Relaxed structures: KTcO3

One point defect at a time was put into KTcO3: O vacancy (4-fold site); Tc interstitial. The perfect cell has 30 atoms. Its lattice was held, and the atoms relaxed.

KTcO3 (P21/m), relaxed in r2SCAN:
{"group": "P2_1/m", "cell": {"a": 5.812, "b": 5.36, "c": 6.908, "beta": 108.95}, "sites": [["K", "2e", 0.059, 0.25, 0.2386], ["O", "2e", 0.214, 0.25, 0.6491], ["O", "4f", 0.3273, 0.5031, 0.0559], ["Tc", "2e", 0.4151, 0.25, 0.8917]]}

KTcO3 (P21/m), relaxed in r2SCAN+rVV10:
{"group": "P2_1/m", "cell": {"a": 5.674, "b": 5.334, "c": 6.824, "beta": 108.21}, "sites": [["K", "2e", 0.0517, 0.25, 0.2439], ["O", "2e", 0.1962, 0.25, 0.6522], ["O", "4f", 0.3282, 0.5033, 0.064], ["Tc", "2e", 0.4095, 0.25, 0.8922]]}

A neutral O vacancy (4-fold site) in KTcO3 (P21/m), 30-atom cell, relaxed in r2SCAN:
29
Lattice="5.8089 5.3601 0.1747 2.4393 -5.3601 -6.4632 -3.3696 5.3601 -6.638" pbc="T T T"
K 4.855 4.277 -11.307
O 1.681 0.687 -10.733
O 4.602 3.948 -8.69
O -1.501 4.41 -8.693
K 2.66 1.33 -8.114
K 2.687 6.954 -7.922
Tc -0.613 4.248 -7.229
Tc 5.149 4.029 -7.08
Tc 5.243 -1.459 -6.996
O 0.712 2.766 -7.03
O 0.708 0.009 -6.924
O 0.882 5.363 -6.801
O 6.567 -0.067 -6.564
O 6.499 2.69 -6.649
O 0.68 7.96 -6.487
O 4.111 -2.881 -6.253
O -1.51 2.868 -6.184
O 4.251 -0.068 -6.071
O 4.212 2.65 -6.063
O 4.247 5.47 -6.11
Tc -0.181 1.449 -5.941
Tc -0.459 6.417 -5.913
Tc 5.571 1.316 -5.635
K 2.232 -1.333 -4.898
K 2.29 3.943 -4.91
O 0.442 1.456 -4.356
O 6.077 1.358 -4.008
O 2.527 3.904 -2.212
K 0.161 1.337 -1.691

A neutral O vacancy (4-fold site) in KTcO3 (P21/m), 30-atom cell, relaxed in PBEsol:
29
Lattice="5.9591 5.396 0.0199 2.6758 -5.396 -6.5033 -3.2833 5.396 -6.5232" pbc="T T T"
K 5.42 4.234 -11.441
O 1.87 0.775 -10.778
O 5.262 4.012 -8.849
O -1.186 4.523 -8.705
K 2.755 1.319 -8.075
K 2.813 6.947 -7.903
Tc 5.571 4.062 -7.178
Tc -0.424 4.296 -7.182
Tc 5.659 -1.473 -7.149
O 0.876 2.8 -6.878
O 0.911 0.026 -6.71
O 1.049 5.399 -6.654
O 6.898 -0.067 -6.555
O 6.843 2.697 -6.613
O 4.457 -2.891 -6.537
O 4.548 -0.086 -6.356
O 0.862 7.997 -6.399
O 4.504 2.665 -6.325
O -1.414 2.891 -6.27
O 4.547 5.499 -6.333
Tc -0.115 1.481 -5.884
Tc -0.346 6.479 -5.898
Tc 5.785 1.307 -5.757
K 2.608 -1.35 -5.024
K 2.652 3.956 -5.034
O 0.289 1.532 -4.233
O 6.021 1.323 -4.071
O 2.949 3.942 -2.347
K 0.084 1.24 -1.599

A neutral O vacancy (4-fold site) in KTcO3 (P21/m), 30-atom cell, relaxed in r2SCAN+rVV10:
29
Lattice="5.6703 5.334 0.1964 2.3552 -5.334 -6.4051 -3.3151 5.334 -6.6014" pbc="T T T"
K 4.677 4.301 -11.175
O 1.656 0.607 -10.628
O 4.302 3.915 -8.593
O -1.572 4.358 -8.625
K 2.635 1.31 -8.088
K 2.644 6.953 -7.89
Tc -0.63 4.225 -7.189
O 0.662 0.005 -6.959
O 0.699 2.75 -7.031
Tc 4.942 4.01 -7.017
Tc 5.044 -1.455 -6.892
O 0.872 5.342 -6.805
O 6.313 2.682 -6.651
O 6.391 -0.065 -6.543
O 0.653 7.926 -6.454
O 3.951 -2.88 -6.102
O -1.479 2.864 -6.088
O 4.103 5.455 -6.001
O 4.109 -0.063 -5.92
Tc -0.155 1.435 -5.913
O 4.068 2.643 -5.936
Tc -0.453 6.368 -5.863
Tc 5.451 1.321 -5.572
K 2.09 -1.327 -4.803
K 2.157 3.948 -4.82
O 0.547 1.409 -4.359
O 6.065 1.383 -3.979
O 2.311 3.873 -2.15
K 0.196 1.374 -1.719
